La2Zn3NiAl2 (P3m1)

This crystal was built from La2Pd3NiAl2 (P3m1) by replacing Pd by Zn.

Method
Our DFT code relaxed the cell in r2SCAN, with our DFT code's soft PAW datasets, plane waves to 500 eV, Gaussian smearing of 0.1 eV. A copy was also relaxed with PBEsol (our DFT code).

Computing times, on virtual CPUs of a shared AMD EPYC server
Method | k-points | One run
r2SCAN (our DFT code) | 9×9×4 | 58 s on 1 CPU
PBEsol (our DFT code) | 9×9×4 | 50 s on 1 CPU
r2SCAN+rVV10 (VASP) | 9×9×4 | not given
HSE06 (our DFT code) | 7×7×3 | 54 s on 4 CPUs
PBEsol+DMFT (w2dynamics) | 10×10×4 | not given
One run is the wall time to compute the 8-atom cell from scratch, at fixed geometry with those k-points, plus any analysis of its bands, orbitals and charges, which differs between methods. DMFT's k-points and times are for primitive cells, which can have fewer atoms, and one run covers its bands and all the iterations of its loop.

The properties listed below are for a state with no moment on Ni. The resistivity is only the part that phonons cause in a perfect, ordered crystal, by the Boltzmann equation with harmonic phonons and no thermal expansion. In tests, half of 74 compounds measured 1.1 to 2 times r2SCAN's value, or 1.2 to 2.1 times PBEsol's, in part from their defects. A quarter measured more, carbides often several times as much, and a few about a third less than was computed. The mean over directions is the inverse of the mean conductivity, and is near a polycrystal's value.

Properties
Formation energy (eV/atom): r2SCAN gives −0.420, PBEsol gives −0.371
Volume per atom (Å³): r2SCAN gives 20.76, PBEsol gives 20.04
Resistivity from phonons at 300 K (mean over directions), in μΩ cm: r2SCAN gives 53.0, PBEsol gives 57.5
Bulk modulus (GPa): PBEsol gives 74

It has no band gap in r2SCAN, and the states at the Fermi level are mainly La d and Al p. It has none in HSE06 either. PBEsol in the program GPAW has no result, as it didn't converge within the allowed steps. OFR2 in the program VASP has no result, as it failed a test of convergence. Dynamical mean-field theory (PBEsol+DMFT in w2dynamics; U = 8.5 eV and J = 0.93 eV on Ni d; no 4f states) describes the paramagnet at 600 K. Such results depend on U and J. The paramagnet is a Fermi liquid. It has a mass enhancement of 1.1 and no large unscreened d moment.

Stability
At 0 K, r2SCAN finds no imaginary vibration in a supercell of 256 atoms.

Structure
data_La2Zn3NiAl2
_symmetry_space_group_name_H-M 'P3m1'
_symmetry_Int_Tables_number 156
_cell_length_a 4.312
_cell_length_b 4.312
_cell_length_c 10.313
_cell_angle_alpha 90
_cell_angle_beta 90
_cell_angle_gamma 120
loop_
_atom_site_label
_atom_site_fract_x
_atom_site_fract_y
_atom_site_fract_z
Al1 0.6667 0.3333 0.2623
Al2 0.6667 0.3333 0.7435
Ni1 0 0 0.2697
Zn1 0 0 0.678
Zn2 0.3333 0.6667 0.1925
Zn3 0.3333 0.6667 0.8183
La1 0 0 0.9992
La2 0.3333 0.6667 0.4911